Nb2Mo2C3 (C2/m)

The starting structure is a calculated one from the Open Quantum Materials Database.

We optimised the atoms and lattice with plane-wave r2SCAN in our DFT code, keeping the symmetry. We then ran the hybrid HSE06 (our DFT code) on the result. For comparison we relaxed it with PBEsol (our DFT code) and the machine-learned potential PET-OMat-S.

Computing times, on virtual CPUs of a shared AMD EPYC server
Method | k-points | One run
r2SCAN (our DFT code) | 12×12×7 | 1.7 min on 1 CPU
r2SCAN (VASP) | 12×12×7 | not given
PBEsol (our DFT code) | 12×12×7 | 67 s on 1 CPU
MGGAC (VASP) | 12×12×7 | not given
r2SCAN+SOC (our DFT code) | 12×12×7 | 1.7 min on 2 CPUs
HSE06 (our DFT code) | 11×11×7 | 50 s on 8 CPUs
PET-OMat-S | n/a | under 1 s on 1 CPU
PBEsol+DMFT (w2dynamics) | 12×6×12 | not given
One run is the wall time to compute the 7-atom cell from scratch, at fixed geometry with those k-points, plus any analysis of its bands, orbitals and charges, which differs between methods. DMFT's k-points and times are for primitive cells, which can have fewer atoms, and one run covers its bands and all the iterations of its loop.

The formation energy's elemental references include diamond-cubic C. HSE06 tends to make a metal's bands too wide and its moments too large, so a GGA is often nearer to measurement. The density of states is a broadened average over interpolated bands, and can be 20% or more from the value at the Fermi level itself.

Property | Method and value
Formation energy (eV/atom) | r2SCAN gives −0.445, PBEsol gives −0.434, PET-OMat-S gives −0.355
Volume per atom (Å³) | r2SCAN gives 12.09, PBEsol gives 11.83, PET-OMat-S gives 12.10
Bulk modulus (GPa) | PBEsol gives 226, PET-OMat-S gives 233
Density of states at E_F (states/eV per atom) | r2SCAN gives 0.44, HSE06 gives 0.36, PBEsol gives 0.45
Shear modulus (GPa) | PBEsol gives 135, PET-OMat-S gives 146
Debye temperature from elasticity (K) | PBEsol gives 585, PET-OMat-S gives 609
Highest phonon at Γ (cm⁻¹) | PBEsol gives 703, PET-OMat-S gives 682

It has no band gap in r2SCAN, and the states at the Fermi level are mainly Mo d and Nb d. It has none in HSE06 either. Dynamical mean-field theory (PBEsol+DMFT in w2dynamics; U = 3.2 eV and J = 0.53 eV on Mo d; U = 3 eV and J = 0.48 eV on Nb d) describes the paramagnet at 600 K. Such results depend on U and J. The paramagnet is a Fermi liquid. It has a mass enhancement of 1.1 and no large unscreened d moment.

At 0 K, PBEsol finds no imaginary vibration at the zone centre.

data_Nb2Mo2C3
_symmetry_space_group_name_H-M 'C2/m'
_symmetry_Int_Tables_number 12
_cell_length_a 10.376
_cell_length_b 3.117
_cell_length_c 5.375
_cell_angle_alpha 90
_cell_angle_beta 103.09
_cell_angle_gamma 90
loop_
_atom_site_label
_atom_site_fract_x
_atom_site_fract_y
_atom_site_fract_z
C1 0 0 0
C2 0.7508 0 0.2475
Nb1 0.3774 0 0.1311
Mo1 0.1406 0 0.3578